Trigonal NiZnTe2 from first principles

This crystal was modelled from MnZnTe2 (R3m) by replacing Mn by Ni.

How was it computed?
The DFT code relaxed the cell in LDA, with the DFT code's soft PAW datasets, plane waves to 420 eV, Gaussian smearing of 0.1 eV. A copy was also relaxed with the machine-learned potential MACE-MPA-0.

Computing times, on virtual CPUs of a shared Intel Xeon (Granite Rapids) server
Method | k-points | One run
LDA | 10×10×10 | 2.8 min on 1 CPU
r2SCAN | 10×10×10 | 1.8 min on 1 CPU
HSE06 | 6×6×6 | 2.6 min on 2 CPUs
MACE-MPA-0 | n/a | under 1 s on 1 CPU
One run is the wall time to compute the 4-atom cell from scratch, at fixed geometry with those k-points, plus any analysis of its bands, orbitals and charges, which differs between methods.

The density of states is a broadened average over interpolated bands, and can be 20% or more from the value at the Fermi level itself. The properties listed below are for a state with no moment on Ni. The Fermi velocity is from interpolated bands, which at times puts it 10 to 20% too low.

Where are the atoms?
data_NiZnTe2
_symmetry_space_group_name_H-M 'R3m'
_symmetry_Int_Tables_number 160
_cell_length_a 4.067
_cell_length_b 4.067
_cell_length_c 20.087
_cell_angle_alpha 90
_cell_angle_beta 90
_cell_angle_gamma 120
loop_
_atom_site_label
_atom_site_fract_x
_atom_site_fract_y
_atom_site_fract_z
Ni1 0 0 0.9979
Zn1 0 0 0.5023
Te1 0 0 0.119
Te2 0 0 0.6308

What does the calculation predict?
Property | Method and value
Formation energy (eV/atom) | LDA gives −0.145, MACE-MPA-0 gives −0.230
Volume per atom (Å³) | LDA gives 23.98, MACE-MPA-0 gives 26.46
Bulk modulus (GPa) | MACE-MPA-0 gives 53
Density of states at E_F (states/eV per atom) | LDA gives 0.71
Mean Fermi velocity (10⁵ m/s) | LDA gives 5.1

It has no band gap in LDA, and the states at the Fermi level are mainly Te p and Ni d.

What is known of its stability?
At 0 K, MACE-MPA-0 finds no imaginary vibration in a supercell of 32 atoms.